RbY2InS4 (P-6m2)

This crystal was derived from RbY2TlS4 (P-6m2) by replacing Tl by In.

Method
Our DFT code relaxed the cell in HSE06, with our DFT code's soft PAW datasets, plane waves to 420 eV, Gaussian smearing of 0.02 eV. A copy was also relaxed with r2SCAN (our DFT code), PBEsol+SOC (our DFT code) and the machine-learned potential PET-OMAD-S.

Computing times, on virtual CPUs of a shared AMD EPYC server
Method | k-points | One run
HSE06 (our DFT code) | 7×7×2 | 89 s on 2 CPUs
r2SCAN (our DFT code) | 7×7×2 | 36 s on 1 CPU
PBEsol+SOC (our DFT code) | 7×7×2 | 35 s on 1 CPU
rSCAN (GPAW) | 7×7×2 | not given
DD-r2SCANH (VASP) | 4×4×1 | not given
HSE06+BSE (VASP) | 8×8×2 | not given
PET-OMAD-S | n/a | under 1 s on 1 CPU
One run is the wall time to compute the 8-atom cell from scratch, at fixed geometry with those k-points, plus any analysis of its bands, orbitals and charges, which differs between methods. One run of DD-r2SCANH (VASP) leaves out the run for its permittivity. The time of a method with +BSE in its name includes its semilocal bands and screening, but not the run whose gap it borrows.

The formation energy's elemental references include the S8 molecule.

Structure
The crystal is hexagonal, P-6m2 (No. 187), with a = 4.020 Å, c = 15.175 Å. Its sites are S 2i (2/3, 1/3, 0.3515), 2g (0, 0, 0.1558); Rb 1e (2/3, 1/3, 0); Y 2h (1/3, 2/3, 0.2537); In 1b (0, 0, 1/2). Rb has 6 S at 3.31 Å; Y has 6 S at 2.76 Å; In has 6 S at 3.23 Å.

Properties
Property | HSE06 | r2SCAN | PBEsol+SOC | PET-OMAD-S
Band gap (eV) | 2.37 | 2.00 | 1.44 | n/a
Formation energy (eV/atom) | −1.826 | −1.920 | −1.680 | −1.678
Volume per atom (Å³) | 26.55 | 26.55 | 25.42 | 25.45
Bulk modulus (GPa) | n/a | n/a | 47 | 47
Harmonic-mean electron mass (m_e) | n/a | n/a | 0.756 | n/a
Harmonic-mean hole mass (m_e) | n/a | 1.04 | 0.83 | n/a
Shear modulus (GPa) | n/a | n/a | 27 | 26
Debye temperature from elasticity (K) | n/a | n/a | 287 | 284
Highest TO phonon at Γ (cm⁻¹) | 314 | 311 | 305 | 310

In HSE06 the gap is indirect. Excitons were added by the Bethe-Salpeter equation (HSE06+BSE, in VASP), on r2SCAN bands moved rigidly to the gap of HSE06. In tests, such excitons' binding energies lay 10 to 90% above those of published calculations. The ions are held still. In a polar crystal their screening weakens the real binding, at times severalfold if it is well under 1 eV. The equation's k-mesh and limited bands can put its refractive index 5% off, or 10% near the absorption edge. HSE06's gap is often 1 to 3 eV too narrow in a wide-gap crystal, and about 1 eV in a thin film, which puts the excitons too low by as much, and an index up to 15% too high. In HSE06+BSE, the lowest direct exciton's binding energy is 0.41 eV, the lowest bright exciton's energy is 2.66 eV and the mean refractive index at 589 nm is 2.82. The binding energy counts from the smallest direct gap, and that exciton is bright.

Stability
At 0 K, HSE06 finds no imaginary vibration at the zone centre.